Relaxed structures: SnSiGe2

In SnSiGe2, every Si atom was replaced by Mo, Hf or Pb. Each began in the structure of SnSiGe2, and the atoms and the lattice relaxed within its symmetry.

SnSiGe2 (Pmc21), relaxed in r2SCAN (VASP):
{"group": "Pmc2_1", "cell": {"a": 4.089, "b": 7.124, "c": 6.78}, "sites": [["Ge", "2a", 0, 0.3154, 0.5167], ["Ge", "2b", 0.5, 0.1479, 0.9819], ["Si", "2b", 0.5, 0.1598, 0.625], ["Sn", "2a", 0, 0.3287, 0.1265]]}

SnSiGe2 (Pmc21), relaxed in PBEsol (GPAW):
{"group": "Pmc2_1", "cell": {"a": 4.09, "b": 7.121, "c": 6.768}, "sites": [["Ge", "2a", 0, 0.3167, 0.5166], ["Ge", "2b", 0.5, 0.148, 0.9823], ["Si", "2b", 0.5, 0.1607, 0.6246], ["Sn", "2a", 0, 0.3282, 0.1266]]}

SnSiGe2 (Pmc21), relaxed in PBEsol+D3(BJ) (VASP):
{"group": "Pmc2_1", "cell": {"a": 4.061, "b": 7.072, "c": 6.726}, "sites": [["Ge", "2a", 0, 0.3164, 0.5171], ["Ge", "2b", 0.5, 0.1475, 0.9815], ["Si", "2b", 0.5, 0.1608, 0.6244], ["Sn", "2a", 0, 0.3282, 0.1269]]}

SnMoGe2 (Pmc21), unstable to distortion according to a learned potential, relaxed in PBEsol (GPAW):
{"group": "Pmc2_1", "cell": {"a": 3.497, "b": 8.423, "c": 5.442}, "sites": [["Ge", "2a", 0, 0.3119, 0.6909], ["Ge", "2b", 0.5, 0.1298, 0.9387], ["Mo", "2b", 0.5, 0.1612, 0.4367], ["Sn", "2a", 0, 0.3598, 0.1837]]}

SnHfGe2 (Pmc21), unstable to distortion according to a learned potential, relaxed in PBEsol (GPAW):
{"group": "Pmc2_1", "cell": {"a": 4.123, "b": 8.186, "c": 5.529}, "sites": [["Ge", "2a", 0, 0.3076, 0.6707], ["Ge", "2b", 0.5, 0.1719, 0.9482], ["Hf", "2b", 0.5, 0.1527, 0.4449], ["Sn", "2a", 0, 0.3608, 0.1862]]}

SnPbGe2 (Pmc21), relaxed in r2SCAN (VASP):
{"group": "Pmc2_1", "cell": {"a": 4.389, "b": 7.614, "c": 7.232}, "sites": [["Ge", "2a", 0, 0.3385, 0.4941], ["Ge", "2b", 0.5, 0.1731, 0.0053], ["Pb", "2b", 0.5, 0.1674, 0.6256], ["Sn", "2a", 0, 0.336, 0.1249]]}

SnPbGe2 (Pmc21), relaxed in PBEsol+D3(BJ) (VASP):
{"group": "Pmc2_1", "cell": {"a": 4.341, "b": 7.539, "c": 7.162}, "sites": [["Ge", "2a", 0, 0.3383, 0.4936], ["Ge", "2b", 0.5, 0.1732, 0.0055], ["Pb", "2b", 0.5, 0.1672, 0.626], ["Sn", "2a", 0, 0.3364, 0.1248]]}
